Relaxed structures from a DFT study of Mg on Ge's site in Ge (Fd-3m)

They can include metastable forms and reference structures, such as a clean host or a free molecule. Learned potentials proposed many of the starting structures, and made any amorphous part.

A periodic cell (Ge53Mg, charge -2), relaxed in r2SCAN:
54
Lattice="8.5147 -8.5147 0 8.5147 0 8.5147 0 -8.5147 8.5147" pbc="T T T"
Ge 7.771 -6.335 2.124
Ge 4.969 -3.549 2.118
Ge 2.178 -0.751 2.118
Ge 9.274 -10.636 3.545
Ge 6.391 -7.75 3.544
Ge 3.548 -4.962 3.568
Ge 7.817 -9.209 4.921
Ge 10.634 -6.396 4.927
Ge 4.952 -6.412 4.974
Ge 2.1 -3.558 4.976
Ge 7.829 -3.534 4.977
Ge 4.978 -0.683 4.974
Ge 9.261 -13.49 6.403
Ge 12.074 -10.653 6.385
Ge 6.399 -10.629 6.363
Ge 3.539 -7.768 6.402
Ge 9.224 -7.803 6.386
Ge 6.372 -4.955 6.384
Ge 7.8 -12.07 7.784
Ge 4.958 -9.229 7.784
Ge 10.648 -9.228 7.799
Ge 2.088 -6.426 7.805
Ge 7.798 -6.38 7.799
Ge 13.493 -6.382 7.787
Ge 4.963 -3.55 7.833
Ge 10.652 -3.542 7.786
Ge 7.842 -0.678 7.793
Ge 6.371 -13.464 9.247
Ge 12.037 -13.507 9.163
Ge 3.57 -10.663 9.245
Ge 9.222 -10.654 9.228
Ge 14.924 -10.619 9.161
Ge 6.375 -7.808 9.227
Ge 12.073 -7.8 9.227
Ge 9.227 -4.955 9.227
Mg 9.218 -16.326 9.316
Ge 10.643 -12.094 10.628
Ge 7.807 -9.222 10.644
Ge 13.519 -9.217 10.625
Ge 4.933 -6.388 10.627
Ge 10.642 -6.385 10.645
Ge 7.808 -3.511 10.627
Ge 14.906 -13.483 12.033
Ge 12.064 -10.636 12.033
Ge 12.061 -16.365 12.063
Ge 9.181 -13.478 12.069
Ge 6.385 -10.643 12.081
Ge 9.225 -7.804 12.088
Ge 13.484 -12.061 13.453
Ge 10.658 -9.235 13.491
Ge 7.794 -6.373 13.492
Ge 14.91 -16.353 14.916
Ge 12.057 -13.492 14.88
Ge 9.197 -10.637 14.915

A periodic cell (Ge53Mg), relaxed in r2SCAN with forces of up to 0.17 eV/Å left:
54
Lattice="8.5147 -8.5147 0 8.5147 0 8.5147 0 -8.5147 8.5147" pbc="T T T"
Ge 4.975 -3.54 2.152
Ge 7.697 -6.254 2.28
Ge 2.259 -0.815 2.279
Ge 3.543 -4.971 3.543
Ge 9.239 -10.677 3.569
Ge 6.352 -7.787 3.567
Ge 7.811 -9.217 4.96
Ge 4.934 -6.39 5.005
Ge 10.659 -6.371 4.962
Ge 2.126 -3.582 5.004
Ge 7.82 -3.501 5.006
Ge 5.013 -0.695 5.005
Ge 9.258 -13.506 6.408
Ge 6.393 -10.635 6.377
Ge 12.081 -10.65 6.373
Ge 3.522 -7.771 6.408
Ge 9.235 -7.794 6.367
Ge 6.38 -4.948 6.374
Ge 7.825 -12.055 7.794
Ge 4.974 -9.204 7.795
Ge 10.655 -9.219 7.789
Ge 7.811 -6.374 7.789
Ge 13.494 -6.387 7.794
Ge 4.97 -3.544 7.833
Ge 10.641 -3.534 7.796
Ge 2.074 -6.443 7.864
Ge 7.865 -0.645 7.853
Ge 6.394 -13.47 9.196
Ge 12.05 -13.495 9.161
Ge 3.56 -10.634 9.198
Ge 9.239 -10.635 9.216
Ge 14.926 -10.617 9.154
Ge 6.394 -7.79 9.217
Ge 12.072 -7.8 9.214
Ge 9.228 -4.957 9.215
Mg 9.222 -16.322 9.454
Ge 10.666 -12.06 10.624
Ge 7.821 -9.209 10.631
Ge 13.503 -9.223 10.62
Ge 4.968 -6.365 10.626
Ge 10.644 -6.385 10.631
Ge 7.805 -3.525 10.62
Ge 14.915 -13.47 12.046
Ge 12.074 -10.627 12.045
Ge 12.12 -16.316 12.086
Ge 9.232 -13.424 12.085
Ge 6.407 -10.623 12.056
Ge 9.233 -7.796 12.065
Ge 13.492 -12.051 13.464
Ge 10.655 -9.218 13.488
Ge 7.811 -6.373 13.488
Ge 14.939 -16.338 14.915
Ge 12.077 -13.466 14.892
Ge 9.207 -10.604 14.917

A periodic cell (Ge53Mg, net moment 2 μB), relaxed in r2SCAN:
54
Lattice="8.5147 -8.5147 0 8.5147 0 8.5147 0 -8.5147 8.5147" pbc="T T T"
Ge 4.967 -3.546 2.139
Ge 7.693 -6.275 2.236
Ge 2.238 -0.821 2.235
Ge 3.542 -4.972 3.546
Ge 9.221 -10.672 3.559
Ge 6.358 -7.805 3.559
Ge 7.807 -9.222 4.952
Ge 4.943 -6.392 4.981
Ge 10.645 -6.384 4.955
Ge 2.123 -3.574 4.983
Ge 7.806 -3.527 4.976
Ge 4.986 -0.707 4.976
Ge 9.243 -13.499 6.399
Ge 6.385 -10.643 6.371
Ge 12.063 -10.644 6.375
Ge 3.531 -7.782 6.397
Ge 9.226 -7.803 6.373
Ge 6.386 -4.966 6.375
Ge 7.814 -12.059 7.786
Ge 4.969 -9.216 7.785
Ge 10.645 -9.221 7.789
Ge 2.107 -6.41 7.82
Ge 7.808 -6.385 7.789
Ge 13.481 -6.385 7.789
Ge 4.961 -3.553 7.797
Ge 10.644 -3.548 7.79
Ge 7.789 -0.724 7.782
Ge 6.371 -13.458 9.205
Ge 12.051 -13.492 9.167
Ge 3.57 -10.657 9.205
Ge 9.225 -10.639 9.215
Ge 14.901 -10.644 9.173
Ge 6.389 -7.805 9.215
Ge 12.065 -7.801 9.214
Ge 9.228 -4.965 9.214
Mg 9.206 -16.338 9.367
Ge 10.657 -12.061 10.61
Ge 7.814 -9.215 10.63
Ge 13.489 -9.228 10.613
Ge 4.966 -6.374 10.61
Ge 10.642 -6.388 10.629
Ge 7.8 -3.543 10.614
Ge 14.904 -13.481 12.043
Ge 12.066 -10.637 12.043
Ge 12.092 -16.308 12.066
Ge 9.239 -13.451 12.066
Ge 6.397 -10.631 12.056
Ge 9.228 -7.8 12.063
Ge 13.485 -12.059 13.453
Ge 10.655 -9.219 13.472
Ge 7.808 -6.376 13.473
Ge 14.913 -16.321 14.898
Ge 12.07 -13.474 14.884
Ge 9.227 -10.63 14.898

A periodic cell (Ge53Mg, charge -1, net moment 1 μB), relaxed in r2SCAN with forces of up to 0.14 eV/Å left:
54
Lattice="8.5147 -8.5147 0 8.5147 0 8.5147 0 -8.5147 8.5147" pbc="T T T"
Ge 4.974 -3.54 2.139
Ge 7.734 -6.284 2.234
Ge 2.226 -0.781 2.233
Ge 9.254 -10.665 3.573
Ge 6.367 -7.773 3.571
Ge 3.549 -4.965 3.558
Ge 7.816 -9.213 4.952
Ge 4.942 -6.396 4.997
Ge 10.654 -6.375 4.956
Ge 2.118 -3.573 4.998
Ge 7.826 -3.509 4.998
Ge 5.003 -0.688 4.997
Ge 9.259 -13.5 6.411
Ge 6.396 -10.632 6.379
Ge 12.078 -10.647 6.384
Ge 3.529 -7.769 6.41
Ge 9.234 -7.794 6.381
Ge 6.382 -4.95 6.383
Ge 7.818 -12.061 7.794
Ge 4.968 -9.212 7.793
Ge 10.654 -9.218 7.796
Ge 2.08 -6.435 7.844
Ge 7.81 -6.374 7.797
Ge 13.501 -6.379 7.794
Ge 4.972 -3.542 7.831
Ge 10.65 -3.529 7.795
Ge 7.86 -0.653 7.829
Ge 6.389 -13.464 9.228
Ge 12.049 -13.494 9.165
Ge 3.565 -10.639 9.229
Ge 9.233 -10.638 9.224
Ge 14.929 -10.615 9.162
Ge 6.389 -7.796 9.224
Ge 12.077 -7.796 9.221
Ge 9.233 -4.952 9.222
Mg 9.219 -16.323 9.413
Ge 10.658 -12.07 10.626
Ge 7.816 -9.212 10.638
Ge 13.512 -9.216 10.624
Ge 4.957 -6.373 10.626
Ge 10.649 -6.38 10.635
Ge 7.811 -3.518 10.624
Ge 14.913 -13.473 12.042
Ge 12.073 -10.629 12.043
Ge 12.105 -16.328 12.09
Ge 9.219 -13.436 12.091
Ge 6.401 -10.629 12.072
Ge 9.234 -7.795 12.072
Ge 13.493 -12.052 13.46
Ge 10.659 -9.221 13.486
Ge 7.807 -6.372 13.486
Ge 14.931 -16.339 14.919
Ge 12.075 -13.469 14.895
Ge 9.207 -10.612 14.92

A periodic cell (Ge53Mg), relaxed in r2SCAN with forces of up to 0.20 eV/Å left:
54
Lattice="8.5147 -8.5147 0 8.5147 0 8.5147 0 -8.5147 8.5147" pbc="T T T"
Ge 4.956 -3.555 2.162
Ge 7.693 -6.281 2.277
Ge 2.23 -0.83 2.306
Ge 9.21 -10.693 3.581
Ge 6.34 -7.805 3.57
Ge 3.528 -4.986 3.559
Ge 7.789 -9.233 4.976
Ge 4.925 -6.409 5.011
Ge 10.646 -6.38 4.98
Ge 2.106 -3.591 5.011
Ge 7.8 -3.532 5.014
Ge 4.982 -0.714 5.007
Ge 9.25 -13.524 6.411
Ge 6.37 -10.653 6.394
Ge 12.063 -10.67 6.39
Ge 3.504 -7.776 6.412
Ge 9.219 -7.809 6.378
Ge 6.359 -4.967 6.393
Ge 7.811 -12.079 7.796
Ge 4.946 -9.217 7.802
Ge 10.64 -9.233 7.802
Ge 7.796 -6.391 7.803
Ge 13.486 -6.404 7.795
Ge 10.626 -3.536 7.806
Ge 7.824 -0.684 7.842
Ge 2.065 -6.455 7.868
Ge 4.946 -3.568 7.85
Ge 6.38 -13.489 9.205
Ge 12.03 -13.517 9.169
Ge 9.226 -10.662 9.223
Ge 3.535 -10.639 9.223
Ge 14.902 -10.643 9.161
Ge 6.376 -7.811 9.227
Ge 12.065 -7.815 9.222
Ge 9.218 -4.969 9.221
Mg 9.195 -16.339 9.402
Ge 10.653 -12.084 10.636
Ge 7.808 -9.232 10.638
Ge 13.488 -9.245 10.628
Ge 4.946 -6.382 10.63
Ge 10.633 -6.4 10.638
Ge 7.785 -3.544 10.624
Ge 14.904 -13.497 12.049
Ge 12.094 -16.328 12.094
Ge 9.213 -13.451 12.09
Ge 6.391 -10.643 12.071
Ge 12.053 -10.642 12.056
Ge 9.218 -7.814 12.074
Ge 13.483 -12.068 13.463
Ge 10.639 -9.232 13.5
Ge 7.796 -6.394 13.5
Ge 14.915 -16.367 14.911
Ge 12.066 -13.471 14.908
Ge 9.183 -10.625 14.915

A periodic cell (Ge127Mg, charge -1, net moment 1 μB), relaxed in r2SCAN:
128
Lattice="11.353 -11.353 0 11.353 0 11.353 0 -11.353 11.353" pbc="T T T"
Ge 7.799 -6.38 2.135
Ge 4.972 -3.554 2.135
Ge 10.589 -9.165 2.212
Ge 2.188 -0.764 2.212
Ge 12.09 -13.503 3.573
Ge 9.202 -10.614 3.573
Ge 6.383 -7.809 3.553
Ge 3.544 -4.97 3.553
Ge 10.646 -12.059 4.958
Ge 7.78 -9.232 4.995
Ge 13.481 -9.225 4.96
Ge 4.96 -6.393 4.974
Ge 10.649 -6.361 4.995
Ge 2.122 -3.574 4.995
Ge 7.809 -3.543 4.976
Ge 4.992 -0.704 4.996
Ge 12.065 -16.328 6.4
Ge 9.229 -13.476 6.383
Ge 14.906 -13.489 6.389
Ge 6.377 -10.64 6.4
Ge 12.063 -10.643 6.383
Ge 3.542 -7.811 6.395
Ge 9.217 -7.8 6.389
Ge 6.385 -4.968 6.392
Ge 10.638 -14.905 7.803
Ge 7.8 -12.067 7.803
Ge 13.483 -12.064 7.803
Ge 4.964 -9.236 7.807
Ge 10.642 -9.224 7.803
Ge 16.325 -9.218 7.805
Ge 2.116 -6.389 7.807
Ge 7.803 -6.386 7.821
Ge 13.487 -6.381 7.805
Ge 4.967 -3.55 7.821
Ge 10.654 -3.548 7.804
Ge 7.805 -0.698 7.804
Ge 12.098 -19.162 9.228
Ge 9.226 -16.325 9.231
Ge 14.898 -16.33 9.229
Ge 6.38 -13.48 9.231
Ge 12.062 -13.486 9.223
Ge 17.748 -13.481 9.229
Ge 3.544 -10.606 9.227
Ge 9.22 -10.644 9.223
Ge 14.905 -10.644 9.223
Ge 6.376 -7.807 9.23
Ge 12.062 -7.802 9.223
Ge 9.225 -4.959 9.229
Ge 10.649 -17.755 10.642
Ge 7.801 -14.904 10.645
Ge 13.478 -14.905 10.645
Ge 4.95 -12.056 10.642
Ge 10.642 -12.064 10.64
Ge 16.324 -12.06 10.645
Ge 2.121 -9.232 10.647
Ge 7.801 -9.228 10.646
Ge 13.483 -9.224 10.64
Ge 19.174 -9.23 10.642
Ge 10.646 -6.383 10.645
Ge 16.323 -6.382 10.646
Ge 13.476 -3.532 10.642
Ge 10.645 -0.707 10.637
Ge 4.97 -6.382 10.661
Ge 7.796 -3.557 10.661
Ge 14.897 -19.162 12.022
Ge 20.577 -13.481 12.018
Mg 12.056 -22.003 12.148
Ge 9.221 -19.155 12.082
Ge 6.386 -16.32 12.071
Ge 12.063 -16.331 12.066
Ge 17.736 -16.322 12.054
Ge 3.551 -13.485 12.082
Ge 9.222 -13.484 12.066
Ge 14.905 -13.486 12.063
Ge 6.374 -10.643 12.066
Ge 12.062 -10.644 12.065
Ge 17.75 -10.644 12.065
Ge 9.22 -7.802 12.063
Ge 14.902 -7.804 12.066
Ge 12.061 -4.957 12.065
Ge 13.483 -17.76 13.477
Ge 10.646 -14.903 13.478
Ge 16.326 -14.904 13.483
Ge 7.803 -12.06 13.478
Ge 13.484 -12.065 13.482
Ge 19.181 -12.062 13.474
Ge 4.946 -9.224 13.477
Ge 10.641 -9.223 13.482
Ge 16.322 -9.228 13.478
Ge 7.801 -6.38 13.483
Ge 13.478 -6.384 13.478
Ge 10.643 -3.525 13.475
Ge 14.925 -22.024 14.929
Ge 17.733 -19.166 14.895
Ge 12.037 -19.135 14.93
Ge 9.226 -16.318 14.906
Ge 14.893 -16.325 14.894
Ge 20.585 -16.312 14.893
Ge 6.388 -13.48 14.906
Ge 12.061 -13.483 14.905
Ge 17.748 -13.473 14.894
Ge 9.222 -10.645 14.905
Ge 14.902 -10.643 14.905
Ge 12.062 -7.804 14.905
Ge 16.319 -17.74 16.313
Ge 13.483 -14.903 16.322
Ge 19.162 -14.898 16.314
Ge 10.648 -12.058 16.325
Ge 16.324 -12.064 16.322
Ge 7.802 -9.223 16.322
Ge 13.476 -9.23 16.324
Ge 10.642 -6.382 16.321
Ge 14.899 -19.16 17.736
Ge 20.582 -19.163 17.743
Ge 17.74 -16.319 17.732
Ge 9.228 -13.478 17.747
Ge 14.896 -13.476 17.742
Ge 17.745 -21.999 17.752
Ge 12.06 -16.314 17.752
Ge 12.062 -10.644 17.757
Ge 19.158 -17.738 19.154
Ge 16.32 -14.9 19.154
Ge 13.483 -12.065 19.18
Ge 10.641 -9.224 19.18
Ge 20.575 -22.034 20.577
Ge 17.744 -19.159 20.584
Ge 14.9 -16.314 20.584
Ge 12.025 -13.483 20.577

A periodic cell (Ge127Mg, charge -2), relaxed in r2SCAN:
128
Lattice="11.353 -11.353 0 11.353 0 11.353 0 -11.353 11.353" pbc="T T T"
Ge 10.621 -9.198 2.146
Ge 7.796 -6.376 2.112
Ge 4.977 -3.558 2.113
Ge 2.156 -0.736 2.143
Ge 12.106 -13.487 3.546
Ge 9.218 -10.598 3.547
Ge 6.396 -7.799 3.552
Ge 3.554 -4.959 3.553
Ge 10.649 -12.058 4.934
Ge 13.479 -9.229 4.935
Ge 7.796 -9.239 4.978
Ge 4.963 -6.393 4.968
Ge 10.659 -6.376 4.977
Ge 2.115 -3.558 4.975
Ge 7.811 -3.542 4.967
Ge 4.976 -0.695 4.975
Ge 12.067 -16.321 6.383
Ge 9.235 -13.471 6.369
Ge 14.907 -13.488 6.374
Ge 6.384 -10.639 6.384
Ge 12.063 -10.642 6.369
Ge 3.549 -7.804 6.397
Ge 9.219 -7.798 6.376
Ge 6.386 -4.966 6.383
Ge 10.641 -14.902 7.797
Ge 7.806 -12.067 7.797
Ge 13.484 -12.064 7.791
Ge 4.976 -9.241 7.799
Ge 10.643 -9.223 7.793
Ge 16.323 -9.221 7.798
Ge 2.111 -6.379 7.799
Ge 7.807 -6.387 7.807
Ge 13.487 -6.385 7.797
Ge 10.662 -3.557 7.798
Ge 4.966 -3.547 7.808
Ge 7.797 -0.691 7.798
Ge 12.1 -19.16 9.22
Ge 9.235 -16.328 9.225
Ge 14.904 -16.329 9.218
Ge 6.378 -13.472 9.224
Ge 12.066 -13.483 9.216
Ge 17.75 -13.486 9.218
Ge 3.548 -10.607 9.217
Ge 9.222 -10.64 9.216
Ge 14.904 -10.647 9.215
Ge 6.377 -7.8 9.219
Ge 12.06 -7.802 9.215
Ge 9.22 -4.957 9.219
Ge 10.647 -17.762 10.644
Ge 7.802 -14.906 10.631
Ge 13.48 -14.911 10.639
Ge 4.945 -12.062 10.642
Ge 10.641 -12.066 10.637
Ge 16.332 -12.061 10.637
Ge 2.139 -9.218 10.627
Ge 7.795 -9.227 10.639
Ge 13.486 -9.222 10.636
Ge 19.184 -9.229 10.644
Ge 10.647 -6.376 10.638
Ge 16.328 -6.382 10.632
Ge 13.48 -3.526 10.642
Ge 10.636 -0.721 10.626
Ge 4.975 -6.378 10.658
Ge 7.797 -3.558 10.658
Ge 14.899 -19.158 12.017
Ge 14.904 -13.484 12.05
Ge 20.577 -13.482 12.015
Ge 9.221 -7.801 12.049
Mg 12.06 -21.998 12.085
Ge 9.219 -19.151 12.099
Ge 6.387 -16.318 12.065
Ge 12.058 -16.328 12.062
Ge 17.738 -16.32 12.057
Ge 3.556 -13.489 12.097
Ge 9.219 -13.486 12.058
Ge 6.376 -10.648 12.06
Ge 12.062 -10.642 12.057
Ge 17.748 -10.639 12.061
Ge 14.907 -7.8 12.057
Ge 12.068 -4.957 12.06
Ge 13.479 -17.762 13.474
Ge 10.638 -14.907 13.483
Ge 16.323 -14.9 13.481
Ge 7.799 -12.068 13.482
Ge 13.487 -12.065 13.478
Ge 19.185 -12.058 13.473
Ge 4.944 -9.228 13.473
Ge 10.64 -9.22 13.478
Ge 16.327 -9.219 13.482
Ge 7.805 -6.385 13.481
Ge 13.488 -6.381 13.481
Ge 10.649 -3.524 13.473
Ge 14.907 -22.038 14.898
Ge 12.021 -19.15 14.9
Ge 17.73 -19.166 14.885
Ge 9.219 -16.328 14.906
Ge 14.893 -16.327 14.885
Ge 20.587 -16.31 14.885
Ge 6.377 -13.487 14.905
Ge 12.06 -13.483 14.898
Ge 17.75 -13.471 14.885
Ge 9.222 -10.646 14.899
Ge 14.904 -10.639 14.899
Ge 12.066 -7.802 14.899
Ge 16.318 -17.741 16.312
Ge 13.486 -14.905 16.316
Ge 19.162 -14.899 16.312
Ge 10.641 -12.066 16.324
Ge 16.325 -12.067 16.317
Ge 7.802 -9.221 16.317
Ge 13.484 -9.223 16.325
Ge 10.641 -6.383 16.317
Ge 17.74 -22.001 17.735
Ge 14.892 -19.168 17.723
Ge 20.586 -19.167 17.738
Ge 12.058 -16.318 17.736
Ge 17.739 -16.319 17.731
Ge 14.892 -13.473 17.737
Ge 12.062 -10.644 17.742
Ge 9.222 -13.482 17.752
Ge 19.161 -17.741 19.152
Ge 16.319 -14.899 19.152
Ge 13.48 -12.061 19.173
Ge 10.647 -9.228 19.175
Ge 20.58 -22.034 20.572
Ge 17.75 -19.168 20.579
Ge 14.893 -16.311 20.579
Ge 12.025 -13.481 20.57

A periodic cell (Ge53Mg, charge -2), relaxed in r2SCAN with forces of up to 0.14 eV/Å left:
54
Lattice="8.5147 -8.5147 0 8.5147 0 8.5147 0 -8.5147 8.5147" pbc="T T T"
Ge 7.781 -6.281 2.101
Ge 4.948 -3.48 2.114
Ge 2.143 -0.672 2.101
Ge 9.283 -10.605 3.53
Ge 6.428 -7.709 3.518
Ge 3.553 -4.923 3.558
Ge 7.829 -9.184 4.915
Ge 4.982 -6.368 4.947
Ge 10.661 -6.357 4.917
Ge 2.116 -3.509 4.964
Ge 7.848 -3.508 4.954
Ge 4.997 -0.659 4.955
Ge 9.27 -13.437 6.386
Ge 6.405 -10.591 6.364
Ge 12.086 -10.609 6.373
Ge 9.238 -7.762 6.364
Ge 3.57 -7.723 6.37
Ge 6.393 -4.918 6.374
Ge 7.805 -12.033 7.787
Ge 4.97 -9.179 7.782
Ge 10.662 -9.183 7.781
Ge 2.137 -6.357 7.764
Ge 7.814 -6.346 7.788
Ge 13.503 -6.343 7.785
Ge 4.973 -3.509 7.815
Ge 10.651 -3.507 7.786
Ge 7.828 -0.668 7.773
Mg 9.215 -16.26 9.233
Ge 12.058 -13.456 9.162
Ge 3.547 -10.595 9.24
Ge 9.237 -10.607 9.212
Ge 14.925 -10.593 9.161
Ge 6.385 -7.756 9.223
Ge 12.082 -7.762 9.22
Ge 9.23 -4.922 9.224
Ge 6.359 -13.407 9.265
Ge 10.656 -12.044 10.619
Ge 7.823 -9.171 10.627
Ge 13.528 -9.177 10.621
Ge 10.647 -6.351 10.637
Ge 4.947 -6.341 10.628
Ge 7.814 -3.48 10.624
Ge 9.201 -13.452 12.045
Ge 14.917 -13.444 12.039
Ge 12.078 -10.598 12.033
Ge 12.083 -16.333 12.052
Ge 6.411 -10.606 12.061
Ge 9.233 -7.763 12.081
Ge 13.495 -12.023 13.454
Ge 10.663 -9.194 13.479
Ge 7.805 -6.338 13.49
Ge 14.908 -16.318 14.901
Ge 12.066 -13.449 14.882
Ge 9.202 -10.611 14.897

A periodic cell (Ge53Mg), relaxed in r2SCAN:
54
Lattice="8.5147 -8.5147 0 8.5147 0 8.5147 0 -8.5147 8.5147" pbc="T T T"
Ge 4.954 -3.565 2.132
Ge 2.187 -0.792 2.222
Ge 7.702 -6.306 2.257
Ge 3.527 -4.987 3.53
Ge 9.224 -10.68 3.55
Ge 6.353 -7.821 3.563
Ge 7.798 -9.25 4.968
Ge 4.931 -6.408 4.981
Ge 10.644 -6.393 4.975
Ge 2.109 -3.582 4.98
Ge 7.803 -3.539 4.979
Ge 4.965 -0.721 4.964
Ge 9.246 -13.513 6.375
Ge 6.367 -10.662 6.379
Ge 12.062 -10.668 6.367
Ge 3.521 -7.788 6.381
Ge 9.214 -7.818 6.375
Ge 6.372 -4.976 6.367
Ge 7.813 -12.081 7.784
Ge 4.952 -9.222 7.791
Ge 10.637 -9.243 7.792
Ge 2.085 -6.434 7.812
Ge 7.798 -6.393 7.801
Ge 13.475 -6.429 7.797
Ge 4.959 -3.566 7.818
Ge 10.613 -3.561 7.799
Ge 7.812 -0.703 7.828
Ge 12.034 -13.515 9.138
Ge 6.383 -13.499 9.184
Ge 3.534 -10.653 9.19
Ge 9.225 -10.668 9.214
Ge 14.897 -10.655 9.162
Ge 6.372 -7.809 9.217
Ge 12.058 -7.838 9.222
Ge 9.206 -4.975 9.231
Mg 9.193 -16.315 9.317
Ge 10.652 -12.096 10.62
Ge 13.486 -9.26 10.634
Ge 7.804 -9.236 10.623
Ge 4.937 -6.386 10.619
Ge 10.627 -6.415 10.631
Ge 7.776 -3.548 10.636
Ge 14.891 -13.51 12.049
Ge 6.383 -10.654 12.039
Ge 12.07 -16.337 12.064
Ge 9.219 -13.469 12.075
Ge 12.046 -10.66 12.054
Ge 9.212 -7.825 12.059
Ge 13.473 -12.083 13.467
Ge 10.628 -9.243 13.492
Ge 7.788 -6.413 13.493
Ge 14.896 -16.394 14.893
Ge 12.063 -13.49 14.905
Ge 9.172 -10.644 14.905

A periodic cell (Ge127Mg), relaxed in r2SCAN:
128
Lattice="11.353 -11.353 0 11.353 0 11.353 0 -11.353 11.353" pbc="T T T"
Ge 7.805 -6.389 2.132
Ge 4.962 -3.544 2.131
Ge 10.577 -9.158 2.237
Ge 2.186 -0.764 2.229
Ge 6.382 -7.81 3.539
Ge 3.538 -4.968 3.537
Ge 12.074 -13.502 3.564
Ge 9.198 -10.629 3.567
Ge 10.637 -12.066 4.967
Ge 7.777 -9.227 4.991
Ge 13.487 -9.217 4.967
Ge 4.959 -6.39 4.965
Ge 10.644 -6.361 4.991
Ge 2.123 -3.571 4.989
Ge 7.808 -3.543 4.964
Ge 4.989 -0.706 4.99
Ge 12.063 -16.325 6.391
Ge 9.22 -13.483 6.386
Ge 14.904 -13.488 6.377
Ge 6.378 -10.64 6.391
Ge 12.061 -10.641 6.372
Ge 3.541 -7.809 6.378
Ge 9.217 -7.801 6.377
Ge 6.385 -4.968 6.374
Ge 10.638 -14.907 7.804
Ge 7.797 -12.065 7.804
Ge 13.481 -12.063 7.795
Ge 4.965 -9.23 7.798
Ge 10.641 -9.221 7.799
Ge 16.324 -9.223 7.807
Ge 2.122 -6.386 7.799
Ge 7.802 -6.385 7.813
Ge 13.482 -6.378 7.809
Ge 4.966 -3.552 7.811
Ge 10.646 -3.549 7.8
Ge 7.801 -0.706 7.798
Ge 12.102 -19.159 9.215
Ge 9.224 -16.328 9.225
Ge 14.899 -16.327 9.221
Ge 6.378 -13.48 9.226
Ge 12.064 -13.485 9.214
Ge 17.742 -13.484 9.219
Ge 3.545 -10.601 9.215
Ge 9.22 -10.64 9.216
Ge 14.899 -10.648 9.217
Ge 6.376 -7.805 9.22
Ge 12.059 -7.804 9.219
Ge 9.222 -4.962 9.221
Ge 10.657 -17.752 10.636
Ge 7.802 -14.904 10.644
Ge 13.48 -14.903 10.641
Ge 10.642 -12.063 10.634
Ge 16.32 -12.063 10.641
Ge 4.954 -12.046 10.636
Ge 2.128 -9.225 10.645
Ge 7.802 -9.223 10.641
Ge 13.479 -9.226 10.639
Ge 19.168 -9.243 10.636
Ge 10.643 -6.384 10.643
Ge 16.32 -6.387 10.645
Ge 13.463 -3.534 10.637
Ge 10.634 -0.71 10.642
Ge 4.974 -6.378 10.654
Ge 7.791 -3.56 10.653
Ge 14.902 -19.155 12.01
Ge 17.734 -16.32 12.048
Ge 20.569 -13.487 12.009
Mg 12.051 -21.993 12.125
Ge 9.232 -19.171 12.052
Ge 6.383 -16.321 12.057
Ge 12.068 -16.331 12.06
Ge 3.534 -13.469 12.054
Ge 9.223 -13.482 12.057
Ge 14.904 -13.487 12.059
Ge 17.747 -10.653 12.061
Ge 6.375 -10.635 12.061
Ge 12.059 -10.646 12.059
Ge 9.218 -7.8 12.059
Ge 14.897 -7.807 12.062
Ge 12.053 -4.956 12.062
Ge 13.491 -17.755 13.472
Ge 10.648 -14.902 13.471
Ge 16.323 -14.907 13.482
Ge 7.803 -12.057 13.47
Ge 13.48 -12.067 13.479
Ge 19.175 -12.072 13.473
Ge 4.948 -9.214 13.473
Ge 10.638 -9.224 13.479
Ge 16.319 -9.232 13.473
Ge 7.796 -6.381 13.48
Ge 13.471 -6.386 13.473
Ge 10.631 -3.529 13.472
Ge 14.922 -22.01 14.919
Ge 17.733 -19.163 14.894
Ge 12.049 -19.133 14.919
Ge 9.228 -16.32 14.89
Ge 14.894 -16.323 14.895
Ge 20.578 -16.316 14.891
Ge 6.384 -13.476 14.89
Ge 12.06 -13.486 14.9
Ge 17.742 -13.478 14.892
Ge 9.218 -10.644 14.899
Ge 14.902 -10.648 14.898
Ge 12.057 -7.804 14.899
Ge 16.319 -17.739 16.316
Ge 13.481 -14.903 16.324
Ge 19.157 -14.901 16.315
Ge 10.646 -12.058 16.318
Ge 16.322 -12.066 16.322
Ge 7.8 -9.225 16.322
Ge 13.474 -9.232 16.316
Ge 10.639 -6.383 16.321
Ge 17.74 -22 17.745
Ge 14.901 -19.155 17.742
Ge 20.581 -19.166 17.74
Ge 12.058 -16.316 17.745
Ge 17.738 -16.32 17.734
Ge 9.225 -13.481 17.732
Ge 14.893 -13.476 17.742
Ge 12.06 -10.644 17.746
Ge 19.157 -17.742 19.156
Ge 16.318 -14.9 19.157
Ge 13.477 -12.061 19.179
Ge 10.643 -9.226 19.178
Ge 20.573 -22.039 20.564
Ge 17.744 -19.162 20.579
Ge 14.897 -16.313 20.581
Ge 12.017 -13.481 20.568
